Relaxed structures: Cd3ZnS2Te2

One point defect at a time was put into Cd3ZnS2Te2: S vacancy (next to 4 Cd); Te-on-Cd antisite (next to 4 S); Cd vacancy (next to 4 Te). The perfect cell has 32 atoms. Its lattice was held, and the atoms relaxed.

Cd3ZnS2Te2 (Pmm2), relaxed in r2SCAN+rVV10:
{"group": "Pmm2", "cell": {"a": 4.279, "b": 4.332, "c": 12.048}, "sites": [["Cd", "1a", 0, 0, 0.0117], ["Cd", "1a", 0, 0, 0.4899], ["Cd", "1d", 0.5, 0.5, 0.7829], ["S", "1b", 0, 0.5, 0.1241], ["S", "1c", 0.5, 0, 0.8962], ["Te", "1b", 0, 0.5, 0.6348], ["Te", "1c", 0.5, 0, 0.3417], ["Zn", "1d", 0.5, 0.5, 0.2188]]}

A neutral S vacancy (next to 4 Cd) in Cd3ZnS2Te2 (Pmm2), 32-atom cell, relaxed in r2SCAN:
31
Lattice="8.7028 0 0 4.3514 -8.5969 0 -4.3514 0 -12.1271" pbc="T T T"
Cd 0.143 -3.961 -12.067
Cd 0.143 -0.341 -12.067
S 4.399 -6.558 -10.918
S 0.048 -6.34 -10.918
S 4.135 -2.151 -10.937
Cd 1.544 -2.151 -10.081
Cd 6.573 -6.501 -9.54
Cd 2.222 -6.398 -9.54
Cd 5.655 -2.151 -9.009
Te 2.186 -4.128 -7.89
Te 2.186 -0.173 -7.89
Te 2.188 -8.514 -7.669
Te 6.539 -4.385 -7.669
Cd 8.638 -8.567 -5.962
Cd 0.13 -4.281 -5.992
Cd 4.287 -4.332 -5.962
Cd 0.13 -0.02 -5.992
Te 0.092 -2.151 -4.159
Te 4.394 -2.151 -4.183
Te 4.407 -6.483 -4.137
Te 8.758 -6.416 -4.137
Zn 6.598 -2.151 -2.693
Zn 10.947 -6.451 -2.605
Zn 6.596 -6.448 -2.605
Zn 2.25 -2.151 -2.616
S 6.581 -4.279 -1.492
S 6.581 -0.023 -1.492
S 2.32 -4.254 -1.406
S 2.32 -0.048 -1.406
Cd 4.43 -8.547 -0.146
Cd 8.782 -4.352 -0.146

A neutral S vacancy (next to 4 Cd) in Cd3ZnS2Te2 (Pmm2), 32-atom cell, relaxed in PBEsol:
31
Lattice="8.6144 0 0 4.3072 -8.5226 0 -4.3072 0 -12.0244" pbc="T T T"
Cd 0.144 -3.931 -11.965
Cd 0.144 -0.333 -11.965
S 4.353 -6.505 -10.816
S 0.046 -6.283 -10.816
S 4.083 -2.132 -10.838
Cd 1.518 -2.132 -10.015
Cd 6.505 -6.452 -9.447
Cd 2.197 -6.335 -9.447
Cd 5.591 -2.132 -8.919
Te 2.168 -4.067 -7.837
Te 2.168 -0.198 -7.837
Te 2.167 -8.432 -7.598
Te 6.474 -4.355 -7.598
Cd 8.549 -8.497 -5.915
Cd 4.242 -4.29 -5.915
Cd 0.136 -4.241 -5.949
Cd 0.136 -0.023 -5.949
Te 4.362 -6.428 -4.115
Te 8.669 -6.359 -4.115
Te 0.092 -2.132 -4.132
Te 4.346 -2.132 -4.149
Zn 6.531 -2.132 -2.668
Zn 6.528 -6.395 -2.585
Zn 10.835 -6.392 -2.585
Zn 2.224 -2.132 -2.591
S 6.518 -4.242 -1.478
S 6.518 -0.022 -1.478
S 2.297 -4.221 -1.393
S 2.297 -0.043 -1.393
Cd 4.388 -8.471 -0.133
Cd 8.695 -4.316 -0.133

A neutral S vacancy (next to 4 Cd) in Cd3ZnS2Te2 (Pmm2), 32-atom cell, relaxed in r2SCAN+rVV10:
31
Lattice="8.6639 0 0 4.332 -8.558 0 -4.332 0 -12.0477" pbc="T T T"
Cd 0.129 -3.883 -11.965
Cd 0.129 -0.399 -11.965
S 4.38 -6.55 -10.872
S 0.048 -6.291 -10.872
S 4.106 -2.141 -10.865
Cd 1.543 -2.141 -9.982
Cd 6.545 -6.469 -9.506
Cd 2.213 -6.371 -9.506
Cd 5.639 -2.141 -8.955
Te 2.187 -4.116 -7.847
Te 2.187 -0.166 -7.847
Te 2.191 -8.467 -7.628
Te 6.523 -4.373 -7.628
Cd 0.14 -4.267 -5.954
Cd 0.14 -0.015 -5.954
Cd 8.612 -8.524 -5.925
Cd 4.28 -4.316 -5.925
Te 4.373 -2.141 -4.159
Te 4.384 -6.455 -4.101
Te 8.716 -6.385 -4.101
Te 0.088 -2.141 -4.135
Zn 6.566 -2.141 -2.669
Zn 6.561 -6.419 -2.569
Zn 10.893 -6.422 -2.569
Zn 2.234 -2.141 -2.6
S 6.536 -4.254 -1.472
S 6.536 -0.028 -1.472
S 2.31 -4.23 -1.391
S 2.31 -0.052 -1.391
Cd 4.404 -8.506 -0.15
Cd 8.736 -4.335 -0.15

A neutral Te-on-Cd antisite (next to 4 S) in Cd3ZnS2Te2 (Pmm2), 32-atom cell, spin-polarized, relaxed in r2SCAN:
{"group": "Fmm2", "cell": {"a": 8.703, "b": 17.194, "c": 24.254}, "sites": [["Cd", "4a", 0, 0, 0.2546], ["Cd", "4a", 0, 0, 0.5051], ["Cd", "4a", 0, 0, 0.756], ["Cd", "8c", 0, 0.244, 0.755], ["Cd", "8c", 0, 0.2488, 0.4964], ["Cd", "16e", 0.2441, 0.1256, 0.1104], ["S", "8b", 0.25, 0.25, 0.4392], ["S", "8c", 0, 0.1267, 0.5565], ["S", "8c", 0, 0.1289, 0.0536], ["S", "8d", 0.2139, 0, 0.4336], ["Te", "4a", 0, 0, 0.9655], ["Te", "8b", 0.25, 0.25, 0.1843], ["Te", "8c", 0, 0.1231, 0.832], ["Te", "8c", 0, 0.1281, 0.3257], ["Te", "8d", 0.2488, 0, 0.6836], ["Zn", "16e", 0.2422, 0.1289, 0.3893]]}

A neutral Te-on-Cd antisite (next to 4 S) in Cd3ZnS2Te2 (Pmm2), 32-atom cell, spin-polarized, relaxed in PBEsol:
{"group": "Fmm2", "cell": {"a": 8.614, "b": 17.045, "c": 24.049}, "sites": [["Cd", "4a", 0, 0, 0.255], ["Cd", "4a", 0, 0, 0.5062], ["Cd", "4a", 0, 0, 0.7565], ["Cd", "8c", 0, 0.2424, 0.7548], ["Cd", "8c", 0, 0.2494, 0.4972], ["Cd", "16e", 0.2422, 0.1251, 0.1103], ["S", "8b", 0.25, 0.25, 0.4398], ["S", "8c", 0, 0.1257, 0.0521], ["S", "8c", 0, 0.1271, 0.5573], ["S", "8d", 0.2099, 0, 0.4331], ["Te", "4a", 0, 0, 0.9623], ["Te", "8b", 0.25, 0.25, 0.1837], ["Te", "8c", 0, 0.1226, 0.8328], ["Te", "8c", 0, 0.129, 0.3249], ["Te", "8d", 0.2487, 0, 0.684], ["Zn", "16e", 0.2408, 0.1289, 0.3898]]}

A neutral Te-on-Cd antisite (next to 4 S) in Cd3ZnS2Te2 (Pmm2), 32-atom cell, spin-polarized, relaxed in r2SCAN+rVV10:
{"group": "Fmm2", "cell": {"a": 8.664, "b": 17.116, "c": 24.095}, "sites": [["Cd", "4a", 0, 0, 0.2547], ["Cd", "4a", 0, 0, 0.5065], ["Cd", "4a", 0, 0, 0.7566], ["Cd", "8c", 0, 0.2429, 0.7548], ["Cd", "8c", 0, 0.2495, 0.4964], ["Cd", "16e", 0.2431, 0.1253, 0.1101], ["S", "8b", 0.25, 0.25, 0.4393], ["S", "8c", 0, 0.1269, 0.0527], ["S", "8c", 0, 0.1275, 0.5569], ["S", "8d", 0.2114, 0, 0.4338], ["Te", "4a", 0, 0, 0.9638], ["Te", "8b", 0.25, 0.25, 0.1839], ["Te", "8c", 0, 0.123, 0.8327], ["Te", "8c", 0, 0.1287, 0.3253], ["Te", "8d", 0.2483, 0, 0.6838], ["Zn", "16e", 0.241, 0.1286, 0.3897]]}

A neutral Cd vacancy (next to 4 Te) in Cd3ZnS2Te2 (Pmm2), 32-atom cell, spin-polarized, relaxed in r2SCAN:
{"group": "Fmm2", "cell": {"a": 8.703, "b": 17.194, "c": 24.254}, "sites": [["Cd", "4a", 0, 0, 0.2504], ["Cd", "4a", 0, 0, 0.497], ["Cd", "4a", 0, 0, 0.9935], ["Cd", "8c", 0, 0.2387, 0.7563], ["Cd", "8c", 0, 0.2496, 0.4935], ["Cd", "16e", 0.2477, 0.1207, 0.1104], ["S", "8b", 0.25, 0.25, 0.4357], ["S", "8c", 0, 0.1247, 0.0521], ["S", "8c", 0, 0.1264, 0.5533], ["S", "8d", 0.2461, 0, 0.4387], ["Te", "8b", 0.25, 0.25, 0.1834], ["Te", "8c", 0, 0.1054, 0.8264], ["Te", "8c", 0, 0.1281, 0.3265], ["Te", "8d", 0.2223, 0, 0.6877], ["Zn", "16e", 0.2474, 0.1235, 0.8889]]}

A neutral Cd vacancy (next to 4 Te) in Cd3ZnS2Te2 (Pmm2), 32-atom cell, spin-polarized, relaxed in PBEsol:
{"group": "Fmm2", "cell": {"a": 8.614, "b": 17.045, "c": 24.049}, "sites": [["Cd", "4a", 0, 0, 0.2498], ["Cd", "4a", 0, 0, 0.496], ["Cd", "4a", 0, 0, 0.9938], ["Cd", "8c", 0, 0.2403, 0.7567], ["Cd", "8c", 0, 0.2498, 0.494], ["Cd", "16e", 0.2487, 0.1195, 0.1112], ["S", "8b", 0.25, 0.25, 0.4357], ["S", "8c", 0, 0.1244, 0.0531], ["S", "8c", 0, 0.1258, 0.5535], ["S", "8d", 0.2476, 0, 0.4379], ["Te", "8b", 0.25, 0.25, 0.1835], ["Te", "8c", 0, 0.1049, 0.8235], ["Te", "8c", 0, 0.127, 0.3263], ["Te", "8d", 0.2163, 0, 0.69], ["Zn", "16e", 0.244, 0.1239, 0.8881]]}

A neutral Cd vacancy (next to 4 Te) in Cd3ZnS2Te2 (Pmm2), 32-atom cell, spin-polarized, relaxed in r2SCAN+rVV10:
{"group": "Fmm2", "cell": {"a": 8.664, "b": 17.116, "c": 24.095}, "sites": [["Cd", "4a", 0, 0, 0.2501], ["Cd", "4a", 0, 0, 0.4971], ["Cd", "4a", 0, 0, 0.9932], ["Cd", "8c", 0, 0.2383, 0.7563], ["Cd", "8c", 0, 0.2497, 0.4935], ["Cd", "16e", 0.2478, 0.12, 0.1106], ["S", "8b", 0.25, 0.25, 0.4355], ["S", "8c", 0, 0.1245, 0.0522], ["S", "8c", 0, 0.1264, 0.5535], ["S", "8d", 0.2459, 0, 0.4385], ["Te", "8b", 0.25, 0.25, 0.1832], ["Te", "8c", 0, 0.1042, 0.8257], ["Te", "8c", 0, 0.1282, 0.3263], ["Te", "8d", 0.2191, 0, 0.6889], ["Zn", "16e", 0.247, 0.1234, 0.8888]]}
